Relaxed structures: RbAgHgTe2

Films of RbAgHgTe2 with (100) faces were cut to different thicknesses. Each has the bulk's composition, and bare surfaces. Indices refer to the conventional cell of the ordered crystal (C2/m). The in-plane lattice was held at the bulk's, and all atoms relaxed.

RbAgHgTe2 (C2/m), relaxed in PBEsol:
{"group": "C2/m", "cell": {"a": 13.966, "b": 4.615, "c": 10.69, "beta": 100.83}, "sites": [["Ag", "4i", 0.1523, 0, 0.5862], ["Hg", "4i", 0.0506, 0.5, 0.7024], ["Rb", "4i", 0.1583, 0, 0.1883], ["Te", "4i", 0.1304, 0, 0.8408], ["Te", "4i", 0.1372, 0.5, 0.4382]]}

The (100) surface of RbAgHgTe2 (C2/m), 6.9 Å film, relaxed in r2SCAN:
10
Lattice="4.6786 0 0 0 10.7687 0 0 0 17.3444" pbc="T T F"
Te 0 5.167 6.618
Rb 2.339 7.906 6.696
Te 2.339 0.865 6.915
Ag 2.339 3.705 7.029
Hg 0 1.907 8.146
Hg 0 6.221 9.198
Ag 2.339 4.423 10.315
Te 2.339 7.263 10.429
Rb 2.339 0.222 10.649
Te 0 2.961 10.727

The (100) surface of RbAgHgTe2 (C2/m), 6.9 Å film, relaxed in PBEsol:
10
Lattice="4.6149 0 0 0 10.6909 0 0 0 17.3444" pbc="T T F"
Te 0 5.101 6.677
Rb 2.307 7.805 6.804
Te 2.307 0.85 6.888
Ag 2.307 3.658 7.109
Hg 0 1.944 8.08
Hg 0 6.126 9.264
Ag 2.307 4.411 10.235
Rb 2.307 0.264 10.54
Te 2.307 7.219 10.457
Te 0 2.969 10.668

The (100) surface of RbAgHgTe2 (C2/m), 13.7 Å film, relaxed in r2SCAN:
20
Lattice="4.6786 0 0 0 10.7687 0 0 0 24.204" pbc="T T F"
Te 0 5.221 6.503
Rb 2.339 7.962 6.628
Te 2.339 0.89 6.705
Ag 2.339 3.712 6.782
Hg 0 1.827 7.964
Hg 0 6.084 9.125
Te 2.339 7.324 10.323
Te 0 2.98 10.492
Ag 2.339 4.492 10.522
Rb 2.339 0.272 10.949
Rb 0 6.535 13.255
Ag 0 2.315 13.682
Te 2.339 3.828 13.712
Te 0 10.253 13.881
Hg 2.339 0.724 15.079
Hg 2.339 4.981 16.24
Ag 0 3.096 17.422
Te 0 5.918 17.499
Rb 0 9.614 17.576
Te 2.339 1.586 17.701

The (100) surface of RbAgHgTe2 (C2/m), 13.7 Å film, relaxed in PBEsol:
20
Lattice="4.6149 0 0 0 10.6909 0 0 0 24.204" pbc="T T F"
Te 0 5.125 6.698
Te 2.307 0.836 6.818
Rb 2.307 7.828 6.834
Ag 2.307 3.628 6.957
Hg 0 1.884 8.004
Hg 0 5.983 9.324
Te 2.307 7.292 10.452
Te 0 2.985 10.558
Ag 2.307 4.509 10.695
Rb 2.307 0.289 10.861
Rb 0 6.47 13.343
Ag 0 2.25 13.509
Te 2.307 3.773 13.646
Te 0 10.157 13.752
Hg 2.307 0.775 14.88
Hg 2.307 4.875 16.2
Ag 0 3.13 17.247
Te 0 5.923 17.386
Rb 0 9.622 17.37
Te 2.307 1.634 17.506

The (100) surface of RbAgHgTe2 (C2/m), 20.6 Å film, relaxed in r2SCAN:
30
Lattice="4.6786 0 0 0 10.7687 0 0 0 31.0636" pbc="T T F"
Te 0 5.302 6.377
Rb 2.339 8.044 6.502
Te 2.339 0.973 6.576
Ag 2.339 3.797 6.668
Hg 0 1.903 7.836
Hg 0 6.183 8.994
Te 2.339 7.396 10.203
Te 0 3.057 10.366
Ag 2.339 4.565 10.36
Rb 2.339 0.334 10.808
Rb 0 6.576 13.154
Ag 0 2.32 13.463
Te 2.339 3.857 13.586
Te 0 10.26 13.706
Hg 2.339 0.644 14.91
Hg 2.339 4.843 16.154
Te 0 5.996 17.358
Te 2.339 1.631 17.478
Ag 0 3.167 17.6
Rb 0 9.681 17.909
Rb 2.339 5.153 20.255
Ag 2.339 0.922 20.703
Te 0 2.43 20.697
Te 2.339 8.86 20.861
Hg 0 10.073 22.069
Hg 0 3.584 23.227
Ag 2.339 1.69 24.395
Te 2.339 4.514 24.487
Rb 2.339 8.213 24.561
Te 0 0.185 24.687

The (100) surface of RbAgHgTe2 (C2/m), 20.6 Å film, relaxed in PBEsol:
30
Lattice="4.6149 0 0 0 10.6909 0 0 0 31.0636" pbc="T T F"
Te 0 5.209 6.713
Te 2.307 0.921 6.815
Rb 2.307 7.91 6.857
Ag 2.307 3.714 6.969
Hg 0 1.963 8.004
Hg 0 6.074 9.339
Te 2.307 7.357 10.482
Te 0 3.056 10.562
Ag 2.307 4.574 10.696
Rb 2.307 0.344 10.842
Ag 0 2.234 13.438
Rb 0 6.484 13.377
Te 2.307 3.777 13.657
Te 0 10.139 13.703
Hg 2.307 0.713 14.815
Hg 2.307 4.735 16.248
Te 2.307 1.671 17.406
Te 0 5.999 17.361
Ag 0 3.214 17.626
Rb 0 9.654 17.686
Rb 2.307 5.104 20.221
Ag 2.307 0.873 20.367
Te 0 2.391 20.501
Te 2.307 8.782 20.581
Hg 0 10.065 21.725
Hg 0 3.485 23.059
Ag 2.307 1.734 24.094
Te 2.307 4.526 24.248
Rb 2.307 8.229 24.206
Te 0 0.239 24.35
